Relaxed structures: Pb4S3Se

One point defect at a time was put into Pb4S3Se: Se-on-S antisite (site 2 of 2); Se vacancy; S-on-Pb antisite (next to 4 S and 2 Se). The perfect cell has 32 atoms. Its lattice was held, and the atoms relaxed.

A neutral Se-on-S antisite (site 2 of 2) in Pb4S3Se (Cmmm), 32-atom cell, relaxed in r2SCAN:
{"group": "C2/m", "cell": {"a": 14.76, "b": 17.049, "c": 8.521, "beta": 125.26}, "sites": [["Pb", "4i", 0.2457, 0, 0.2392], ["Pb", "4i", 0.2496, 0.5, 0.2433], ["Pb", "8j", 0.0029, 0.1248, 0.7516], ["Pb", "8j", 0.0031, 0.3728, 0.7575], ["Pb", "8j", 0.2492, 0.2506, 0.7553], ["S", "2a", 0, 0, 0], ["S", "2b", 0, 0.5, 0], ["S", "2c", 0, 0, 0.5], ["S", "4g", 0, 0.2477, 0], ["S", "4h", 0, 0.2497, 0.5], ["S", "8j", 0.2499, 0.1252, 0.9993], ["Se", "2d", 0, 0.5, 0.5], ["Se", "8j", 0.25, 0.3749, 0.4994]]}

A neutral Se-on-S antisite (site 2 of 2) in Pb4S3Se (Cmmm), 32-atom cell, relaxed in PBEsol:
{"group": "C2/m", "cell": {"a": 14.584, "b": 16.84, "c": 8.421, "beta": 125.27}, "sites": [["Pb", "4i", 0.2457, 0, 0.2388], ["Pb", "4i", 0.2495, 0.5, 0.243], ["Pb", "8j", 0.003, 0.1247, 0.7517], ["Pb", "8j", 0.0033, 0.3727, 0.7579], ["Pb", "8j", 0.2492, 0.2505, 0.7556], ["S", "2a", 0, 0, 0], ["S", "2b", 0, 0.5, 0], ["S", "2c", 0, 0, 0.5], ["S", "4g", 0, 0.2475, 0], ["S", "4h", 0, 0.2497, 0.5], ["S", "8j", 0.2499, 0.1252, 0.9994], ["Se", "2d", 0, 0.5, 0.5], ["Se", "8j", 0.2499, 0.375, 0.4994]]}

A neutral Se vacancy in Pb4S3Se (Cmmm), 32-atom cell, relaxed in r2SCAN:
{"group": "Immm", "cell": {"a": 8.521, "b": 12.052, "c": 17.049}, "sites": [["Pb", "4g", 0, 0.2477, 0], ["Pb", "4h", 0, 0.254, 0.5], ["Pb", "8l", 0, 0.2458, 0.2486], ["Pb", "8m", 0.2418, 0, 0.3739], ["Pb", "8m", 0.2463, 0.5, 0.3807], ["S", "2a", 0, 0, 0], ["S", "2c", 0, 0, 0.5], ["S", "4i", 0, 0, 0.2433], ["S", "16o", 0.2485, 0.2503, 0.3754], ["Se", "2d", 0, 0.5, 0], ["Se", "4j", 0, 0.5, 0.2516]]}

A neutral Se vacancy in Pb4S3Se (Cmmm), 32-atom cell, relaxed in PBEsol:
{"group": "Immm", "cell": {"a": 8.421, "b": 11.907, "c": 16.84}, "sites": [["Pb", "4g", 0, 0.253, 0], ["Pb", "4h", 0, 0.2475, 0.5], ["Pb", "8l", 0, 0.2459, 0.2513], ["Pb", "8m", 0.2416, 0, 0.1265], ["Pb", "8m", 0.2465, 0.5, 0.1191], ["S", "2a", 0, 0, 0], ["S", "2c", 0, 0, 0.5], ["S", "4i", 0, 0, 0.2581], ["S", "16o", 0.2485, 0.2502, 0.1247], ["Se", "2b", 0, 0.5, 0.5], ["Se", "4j", 0, 0.5, 0.2485]]}

A neutral S-on-Pb antisite (next to 4 S and 2 Se) in Pb4S3Se (Cmmm), 32-atom cell, relaxed in r2SCAN:
{"group": "Imm2", "cell": {"a": 12.052, "b": 17.049, "c": 8.521}, "sites": [["Pb", "2a", 0, 0, 0.253], ["Pb", "2a", 0, 0, 0.7478], ["Pb", "2b", 0, 0.5, 0.2088], ["Pb", "4d", 0, 0.2505, 0.7614], ["Pb", "4d", 0, 0.2532, 0.2354], ["Pb", "8e", 0.2448, 0.1222, 0.0008], ["Pb", "8e", 0.2472, 0.3769, 0.987], ["S", "2b", 0, 0.5, 0.6592], ["S", "4c", 0.2353, 0, 0.2626], ["S", "4c", 0.2496, 0, 0.7628], ["S", "4d", 0, 0.1361, 0.0116], ["S", "4d", 0, 0.3705, 0.0062], ["S", "8e", 0.2496, 0.2494, 0.7634], ["Se", "4d", 0, 0.1231, 0.5121], ["Se", "4d", 0, 0.3913, 0.5112]]}

A neutral S-on-Pb antisite (next to 4 S and 2 Se) in Pb4S3Se (Cmmm), 32-atom cell, relaxed in PBEsol:
{"group": "Imm2", "cell": {"a": 11.907, "b": 16.84, "c": 8.421}, "sites": [["Pb", "2a", 0, 0, 0.7875], ["Pb", "2b", 0, 0.5, 0.2491], ["Pb", "2b", 0, 0.5, 0.7474], ["Pb", "4d", 0, 0.2467, 0.7625], ["Pb", "4d", 0, 0.2491, 0.2396], ["Pb", "8e", 0.2445, 0.3777, 0.9946], ["Pb", "8e", 0.2467, 0.1232, 0.0084], ["S", "2a", 0, 0, 0.3359], ["S", "4c", 0.237, 0.5, 0.7429], ["S", "4c", 0.2499, 0.5, 0.243], ["S", "4d", 0, 0.1283, 0.9953], ["S", "4d", 0, 0.366, 0.9888], ["S", "8e", 0.2497, 0.2508, 0.2425], ["Se", "4d", 0, 0.1101, 0.4877], ["Se", "4d", 0, 0.3757, 0.4894]]}
